Computed properties of In3Ga3AsP5 (Cm)

This crystal was modelled from InGaAs2 (R3m; itself made from GaAs by substitution) by replacing 83.3% of the As by P in an ordered pattern.

Method
Structure relaxed by PBEsol in the program VASP. Also run on that structure: the hybrid HSE06 (VASP). Relaxed separately: the machine-learned potential MACE-MPA-0.

Computing times, on virtual CPUs of a shared server
Method | k-points | One run
PBEsol (VASP) | 4×4×4 | not given
r2SCAN (GPAW) | 4×4×4 | 9.7 min on 2 CPUs
HSE06 (VASP) | 2×2×2 | not given
MACE-MPA-0 | n/a | under 1 s on 1 CPU
One run is the wall time to compute the 12-atom cell from scratch, at fixed geometry with those k-points, plus any analysis of its bands, orbitals and charges, which differs between methods.

The formation energy's elemental references include orthorhombic P.

Structure
The crystal is monoclinic (Cm). Its primitive cell in POSCAR format:
In3Ga3AsP5
1.0
0.0002 -6.9655 -0.0005
-6.0319 -3.4825 -0.0009
2.0099 1.1604 -6.6061
Ga P As In
3 5 1 3
Direct
0.9998 0 0.9994
0.3335 0.3331 0.9994
0.6667 0.6692 0.0076
0.002 0.3692 0.1106
0.3313 0.7045 0.1106
0.6667 0.0369 0.1103
0.999 0.8813 0.6429
0.3343 0.2136 0.6429
0.6667 0.5471 0.6407
0.009 0.4975 0.4955
0.3244 0.8398 0.4955
0.6667 0.1577 0.4947

Stability
At 0 K, MACE-MPA-0 finds no imaginary vibration at the zone centre. Its PBEsol energy of mixing from InGaAs2 and InGaP2 in the R3m structure is +11 meV/atom.

Properties
Band gap (eV): PBEsol gives 0.41, HSE06 gives 1.32
Formation energy (eV/atom): PBEsol gives −0.250, MACE-MPA-0 gives −0.283
Volume per atom (Å³): PBEsol gives 23.13, MACE-MPA-0 gives 24.31
Bulk modulus (GPa): MACE-MPA-0 gives 66

In PBEsol the gap is direct in this ordered cell; the valence edge is mainly P p and As p; the conduction edge is mainly Ga s and P s.